Crystal record: AgCu3Bi3 (I4mm)

AgCu3Bi3 was modelled from AgCu3In3 (Fmm2; itself made from In by substitution) by replacing In by Al, then replacing Al by Bi.

We optimised the atoms and lattice with plane-wave r2SCAN in our DFT code, keeping the symmetry. For comparison we relaxed it with the hybrid HSE06 (our DFT code), PBEsol (our DFT code) and r2SCAN+SOC (our DFT code).

Computing times, on virtual CPUs of a shared AMD EPYC server
Method | k-points | One run
r2SCAN (our DFT code) | 10×10×10 | 2.6 min on 1 CPU
r2SCAN (VASP) | 10×10×10 | not given
PBEsol (our DFT code) | 10×10×10 | 96 s on 1 CPU
MS1 (VASP) | 10×10×10 | not given
r2SCAN+SOC (our DFT code) | 10×10×10 | 4 min on 2 CPUs
HSE06 (our DFT code) | 8×8×8 | 2.2 min on 12 CPUs
One run is the wall time to compute the 7-atom cell from scratch, at fixed geometry with those k-points, plus any analysis of its bands, orbitals and charges, which differs between methods.

The cell's proportions changed by 25% as it relaxed. A machine-learned potential finds that this structure, once disturbed, distorts and gains at least 65 meV per atom. HSE06 tends to make a metal's bands too wide and its moments too large, so a GGA is often nearer to measurement. The density of states is a broadened average over interpolated bands, and can be 20% or more from the value at the Fermi level itself.

The crystal is tetragonal, I4mm (No. 107), with a = 3.439 Å, c = 25.014 Å. Its sites are Cu 2a (0, 0, 0.9950), 2a (0, 0, 0.8570), 2a (0, 0, 0.3142); Ag 2a (0, 0, 0.5434); Bi 2a (0, 0, 0.4249), 2a (0, 0, 0.7492), 2a (0, 0, 0.1162).

Property | r2SCAN | HSE06 | PBEsol | r2SCAN+SOC
Formation energy (eV/atom) | 0.250 | 0.133 | 0.189 | 0.271
Volume per atom (Å³) | 21.13 | 21.30 | 20.13 | 21.38
Density of states at E_F (states/eV per atom) | 0.38 | 0.34 | 0.41 | 0.30
Highest phonon at Γ (cm⁻¹) | n/a | n/a | 146 | n/a

It has no band gap in r2SCAN. It has none in HSE06 either.

At 0 K, PBEsol finds no imaginary vibration at the zone centre, though the machine-learned potential MACE-MPA-0 finds it unstable, with imaginary vibration in a supercell of 28 atoms (down to 58i cm⁻¹). In r2SCAN it is unstable against its elements.